Monoclinic Mo2TiN3 from first principles

This crystal was derived from Zr2TiN3 (P2/m; itself made from ZrN by substitution) by replacing Zr by Mo.

Method
PBE: plane-wave DFT (VASP), gave the structure
PET-OMAD-S: machine-learned potential, relaxed for itself

Computing times, on virtual CPUs of a shared server
Method | k-points | One run
PBE (VASP) | 6×10×4 | 4.5 min on 2 CPUs
rSCAN (VASP) | 6×10×4 | 4.1 min on 6 CPUs
PET-OMAD-S | n/a | under 1 s on 1 CPU
One run is the wall time to compute the 12-atom cell from scratch, at fixed geometry with those k-points, plus any analysis of its bands, orbitals and charges, which differs between methods.

A machine-learned potential finds that this structure, once disturbed, distorts and gains at least 116 meV per atom. The density of states is a broadened average over interpolated bands, and can be 20% or more from the value at the Fermi level itself.

Properties
Property | Method and value
Formation energy (eV/atom) | PBE gives −0.642, PET-OMAD-S gives −0.829
Volume per atom (Å³) | PBE gives 9.99, PET-OMAD-S gives 9.69
Bulk modulus (GPa) | PET-OMAD-S gives 295
Density of states within 0.4 eV of E_F (states/eV per atom) | PBE gives 0.65

It has no band gap in PBE, and the states at the Fermi level are mainly Mo d. Local-orbital PBEsol in the program SIESTA disagrees on the formation energy, giving −1.083 eV/atom.

Stability
At 0 K, PET-OMAD-S finds it unstable, with imaginary vibration at the zone centre (down to 255i cm⁻¹).

Structure
{"space_group": "P2/m (No. 10)", "abc_angstrom": [5.312, 2.968, 7.604], "angles": [90, 91.37, 90], "sites": [["N", "2m", 0.8221, 0, 0.174], ["N", "2n", 0.3431, 0.5, 0.1698], ["N", "1g", 0.5, 0, 0.5], ["N", "1f", 0, 0.5, 0.5], ["Ti", "2n", 0.3271, 0.5, 0.6492], ["Mo", "2m", 0.1658, 0, 0.3287], ["Mo", "1d", 0.5, 0, 0], ["Mo", "1b", 0, 0.5, 0]]}